Monoclinic LaGa2Cu3O6 from first principles

LaGa2Cu3O6 was built from LaCuO2 (R-3m) by replacing 66.7% of the La by Ga in an ordered pattern.

HSE06: hybrid DFT (VASP), gave the structure
r2SCAN: meta-GGA DFT (VASP), relaxed for itself
MACE-MPA-0+D3(BJ): machine-learned potential, relaxed for itself
r2SCAN-L: meta-GGA DFT (VASP), at the HSE06 geometry

Computing times, on virtual CPUs of a shared Intel Xeon server
Method | k-points | One run
HSE06 (VASP) | 3×3×3 | 12 min on 16 CPUs
r2SCAN (VASP) | 5×5×5 | 2.9 min on 16 CPUs
r2SCAN-L (VASP) | 5×5×5 | 26 min on 8 CPUs
r2SCANh (VASP) | 3×3×3 | 14 min on 16 CPUs
MACE-MPA-0+D3(BJ) | n/a | under 1 s on 1 CPU
One run is the wall time to compute the 12-atom cell from scratch, at fixed geometry with those k-points, plus any analysis of its bands, orbitals and charges, which differs between methods. Semilocal runs correct the energies, forces and stresses of HSE06 (VASP) and r2SCANh (VASP) for a coarse k-mesh, and a single run's time leaves them out.

The cell's proportions changed by 22% as it relaxed. r2SCAN-L is an orbital-free form of r2SCAN, which takes the density's Laplacian in place of the kinetic energy density. r2SCAN-L typically makes a semiconductor's gap 0.8 eV too narrow. The HSE06 k-mesh is coarse, which can put its gap about 0.05 eV off.

data_LaGa2Cu3O6
_symmetry_space_group_name_H-M 'C2/m'
_symmetry_Int_Tables_number 12
_cell_length_a 5.589
_cell_length_b 9.682
_cell_length_c 6.05
_cell_angle_alpha 90
_cell_angle_beta 107.61
_cell_angle_gamma 90
loop_
_atom_site_label
_atom_site_fract_x
_atom_site_fract_y
_atom_site_fract_z
O1 0.4463 0 0.1832
O2 0.3694 0.3067 0.1821
Cu1 0 0.5 0.5
Cu2 0 0.1943 0.5
La1 0 0 0
Ga1 0 0.3333 0

La has 6 O at 2.40 Å; Ga has 6 O at 2.02 to 2.04 Å.

At 0 K, PBEsol in the program VASP finds it unstable, with imaginary vibration at the zone centre (down to 50i cm⁻¹).

Property | Method and value
Band gap (eV) | HSE06 gives 2.59, r2SCAN gives 1.54, r2SCAN-L gives 1.40
Formation energy (eV/atom) | HSE06 gives −1.702, r2SCAN gives −1.777, MACE-MPA-0+D3(BJ) gives −1.711
Volume per atom (Å³) | HSE06 gives 13.00, r2SCAN gives 12.93, MACE-MPA-0+D3(BJ) gives 13.08
Bulk modulus (GPa) | r2SCAN gives 141, MACE-MPA-0+D3(BJ) gives 122
Harmonic-mean electron mass (m_e) | r2SCAN gives 0.541
Harmonic-mean hole mass (m_e) | r2SCAN gives 2.10

In HSE06 the gap is direct in this ordered cell; the valence edge is mainly Cu d.